Relaxed structures: InGaPSb

Biaxial strain was applied to InGaPSb in the (100) plane. Positive strain is tensile. Indices refer to the conventional cell of the ordered crystal (Pmm2). The atoms and the rest of the lattice relaxed, so that the only stress is the imposed one.

InGaPSb (Pmm2), relaxed in r2SCAN (VASP):
{"group": "Pmm2", "cell": {"a": 4.206, "b": 4.266, "c": 6.057}, "sites": [["Ga", "1a", 0, 0, 0.9765], ["In", "1d", 0.5, 0.5, 0.5272], ["P", "1c", 0.5, 0, 0.767], ["Sb", "1b", 0, 0.5, 0.2293]]}

InGaPSb (Pmm2), relaxed in MS0 (VASP):
{"group": "Pmm2", "cell": {"a": 4.204, "b": 4.264, "c": 6.087}, "sites": [["Ga", "1a", 0, 0, 0.977], ["In", "1d", 0.5, 0.5, 0.5256], ["P", "1c", 0.5, 0, 0.7671], ["Sb", "1b", 0, 0.5, 0.2303]]}

InGaPSb (Pmm2), relaxed in WC (SIESTA):
{"group": "Pmm2", "cell": {"a": 4.214, "b": 4.276, "c": 6.057}, "sites": [["Ga", "1a", 0, 0, 0.9767], ["In", "1d", 0.5, 0.5, 0.5271], ["P", "1c", 0.5, 0, 0.7666], ["Sb", "1b", 0, 0.5, 0.2297]]}

InGaPSb (Pmm2), +1% biaxial strain in the (100) plane, relaxed in r2SCAN (VASP):
{"group": "Pmm2", "cell": {"a": 4.181, "b": 4.309, "c": 6.118}, "sites": [["Ga", "1a", 0, 0, 0.9775], ["In", "1d", 0.5, 0.5, 0.5283], ["P", "1c", 0.5, 0, 0.766], ["Sb", "1b", 0, 0.5, 0.2283]]}

InGaPSb (Pmm2), +1% biaxial strain in the (100) plane, relaxed in PBEsol (VASP):
{"group": "Pmm2", "cell": {"a": 4.16, "b": 4.296, "c": 6.09}, "sites": [["Ga", "1a", 0, 0, 0.9773], ["In", "1d", 0.5, 0.5, 0.5288], ["P", "1c", 0.5, 0, 0.7657], ["Sb", "1b", 0, 0.5, 0.2282]]}

InGaPSb (Pmm2), +1% biaxial strain in the (100) plane, relaxed in MS0 (VASP):
{"group": "Pmm2", "cell": {"a": 4.179, "b": 4.305, "c": 6.149}, "sites": [["Ga", "1a", 0, 0, 0.9775], ["In", "1d", 0.5, 0.5, 0.5269], ["P", "1c", 0.5, 0, 0.7661], ["Sb", "1b", 0, 0.5, 0.2295]]}

InGaPSb (Pmm2), +1% biaxial strain in the (100) plane, relaxed in WC (SIESTA):
{"group": "Pmm2", "cell": {"a": 4.187, "b": 4.318, "c": 6.117}, "sites": [["Ga", "1a", 0, 0, 0.9779], ["In", "1d", 0.5, 0.5, 0.5281], ["P", "1c", 0.5, 0, 0.7654], ["Sb", "1b", 0, 0.5, 0.2287]]}

InGaPSb (Pmm2), +2% biaxial strain in the (100) plane, relaxed in r2SCAN (VASP):
{"group": "Pmm2", "cell": {"a": 4.159, "b": 4.352, "c": 6.179}, "sites": [["Ga", "1a", 0, 0, 0.9785], ["In", "1d", 0.5, 0.5, 0.529], ["P", "1c", 0.5, 0, 0.7651], ["Sb", "1b", 0, 0.5, 0.2274]]}

InGaPSb (Pmm2), +2% biaxial strain in the (100) plane, relaxed in PBEsol (VASP):
{"group": "Pmm2", "cell": {"a": 4.137, "b": 4.338, "c": 6.15}, "sites": [["Ga", "1a", 0, 0, 0.9783], ["In", "1d", 0.5, 0.5, 0.5297], ["P", "1c", 0.5, 0, 0.7648], ["Sb", "1b", 0, 0.5, 0.2273]]}

InGaPSb (Pmm2), +2% biaxial strain in the (100) plane, relaxed in MS0 (VASP):
{"group": "Pmm2", "cell": {"a": 4.156, "b": 4.348, "c": 6.21}, "sites": [["Ga", "1a", 0, 0, 0.9777], ["In", "1d", 0.5, 0.5, 0.5284], ["P", "1c", 0.5, 0, 0.7653], ["Sb", "1b", 0, 0.5, 0.2286]]}

InGaPSb (Pmm2), +2% biaxial strain in the (100) plane, relaxed in WC (SIESTA):
{"group": "Pmm2", "cell": {"a": 4.164, "b": 4.361, "c": 6.178}, "sites": [["Ga", "1a", 0, 0, 0.9789], ["In", "1d", 0.5, 0.5, 0.529], ["P", "1c", 0.5, 0, 0.7644], ["Sb", "1b", 0, 0.5, 0.2277]]}

InGaPSb (Pmm2), +3% biaxial strain in the (100) plane, relaxed in r2SCAN (VASP):
{"group": "Pmm2", "cell": {"a": 4.14, "b": 4.394, "c": 6.239}, "sites": [["Ga", "1a", 0, 0, 0.9793], ["In", "1d", 0.5, 0.5, 0.5297], ["P", "1c", 0.5, 0, 0.7644], ["Sb", "1b", 0, 0.5, 0.2266]]}

InGaPSb (Pmm2), +3% biaxial strain in the (100) plane, relaxed in PBEsol (VASP):
{"group": "Pmm2", "cell": {"a": 4.105, "b": 4.381, "c": 6.211}, "sites": [["Ga", "1a", 0, 0, 0.9793], ["In", "1d", 0.5, 0.5, 0.5312], ["P", "1c", 0.5, 0, 0.7638], ["Sb", "1b", 0, 0.5, 0.2257]]}

InGaPSb (Pmm2), +3% biaxial strain in the (100) plane, relaxed in MS0 (VASP):
{"group": "Pmm2", "cell": {"a": 4.117, "b": 4.391, "c": 6.271}, "sites": [["Ga", "1a", 0, 0, 0.9807], ["In", "1d", 0.5, 0.5, 0.5279], ["P", "1c", 0.5, 0, 0.764], ["Sb", "1b", 0, 0.5, 0.2274]]}

InGaPSb (Pmm2), +3% biaxial strain in the (100) plane, relaxed in WC (SIESTA):
{"group": "Pmm2", "cell": {"a": 4.132, "b": 4.404, "c": 6.238}, "sites": [["Ga", "1a", 0, 0, 0.98], ["In", "1d", 0.5, 0.5, 0.5305], ["P", "1c", 0.5, 0, 0.7633], ["Sb", "1b", 0, 0.5, 0.2262]]}

InGaPSb (Pmm2), +3% biaxial strain in the (100) plane, other dimensions held, relaxed in r2SCAN (VASP):
{"group": "Pmm2", "cell": {"a": 4.206, "b": 4.394, "c": 6.239}, "sites": [["Ga", "1a", 0, 0, 0.9787], ["In", "1d", 0.5, 0.5, 0.5283], ["P", "1c", 0.5, 0, 0.765], ["Sb", "1b", 0, 0.5, 0.2279]]}

InGaPSb (Pmm2), +3% biaxial strain in the (100) plane, other dimensions held, relaxed in PBEsol (VASP):
{"group": "Pmm2", "cell": {"a": 4.186, "b": 4.381, "c": 6.211}, "sites": [["Ga", "1a", 0, 0, 0.9784], ["In", "1d", 0.5, 0.5, 0.5289], ["P", "1c", 0.5, 0, 0.7648], ["Sb", "1b", 0, 0.5, 0.2279]]}

InGaPSb (Pmm2), +3% biaxial strain in the (100) plane, other dimensions held, relaxed in MS0 (VASP):
{"group": "Pmm2", "cell": {"a": 4.204, "b": 4.391, "c": 6.271}, "sites": [["Ga", "1a", 0, 0, 0.9795], ["In", "1d", 0.5, 0.5, 0.5266], ["P", "1c", 0.5, 0, 0.7649], ["Sb", "1b", 0, 0.5, 0.2291]]}

InGaPSb (Pmm2), +3% biaxial strain in the (100) plane, other dimensions held, relaxed in WC (SIESTA):
{"group": "Pmm2", "cell": {"a": 4.214, "b": 4.404, "c": 6.238}, "sites": [["Ga", "1a", 0, 0, 0.979], ["In", "1d", 0.5, 0.5, 0.5283], ["P", "1c", 0.5, 0, 0.7644], ["Sb", "1b", 0, 0.5, 0.2283]]}
